Crystal record: SnGeSi2O8 (Cmmm)

The starting structure is that of SiO2 (P4_2/mnm), with 1/4 of the Si replaced by Ge and 1/4 of the Si replaced by Sn in one ordered arrangement.

Structure relaxed by PBE in a DFT program. Also run on that structure: the hybrid HSEsol. Relaxed separately: the machine-learned potential MACE-MPA-0 and r2SCAN.

Computing times, on virtual CPUs of a shared Intel Xeon (Granite Rapids) server
Method | k-points | One run
PBE | 6×6×5 | 50 s on 1 CPU
r2SCAN | 6×6×5 | 38 s on 1 CPU
HSEsol | 4×4×3 | 3.5 min on 1 CPU
MACE-MPA-0 | n/a | under 1 s on 1 CPU
One run is the wall time to compute the 12-atom cell from scratch, at fixed geometry with those k-points, plus any analysis of its bands, orbitals and charges, which differs between methods.

The crystal is orthorhombic, Cmmm (No. 65), with a = 6.207 Å, b = 6.371 Å, c = 5.785 Å. Its sites are O 4i (0, 0.314, 0), 8o (0.210, 0, 0.234), 4j (0, 0.325, 1/2); Si 4l (0, 1/2, 0.243); Ge 2a (0, 0, 0); Sn 2d (0, 0, 1/2). Si has 6 O at 1.80 to 1.86 Å; Sn has 6 O at 2.02 to 2.07 Å; Ge has 6 O at 1.88 to 2.00 Å.

At 0 K, PBE finds no imaginary vibration at the zone centre.

Property | PBE | HSEsol | MACE-MPA-0 | r2SCAN
Band gap (eV) | 2.20 | 4.02 | n/a | 3.46
Formation energy (eV/atom) | −1.995 | n/a | −2.198 | −2.259
Volume per atom (Å³) | 9.53 | n/a | 9.54 | 9.18
Bulk modulus (GPa) | 227 | n/a | 231 | 268
Harmonic-mean electron mass (m_e) | 0.286 | n/a | n/a | 0.327
Harmonic-mean hole mass (m_e) | 1.39 | n/a | n/a | 1.35
Shear modulus (GPa) | 137 | n/a | 142 | 159
Highest TO phonon at Γ (cm⁻¹) | 835 | n/a | 870 | 892

In PBE the gap is direct; the valence edge is mainly O p; the conduction edge is mainly O s, Ge s and Si s.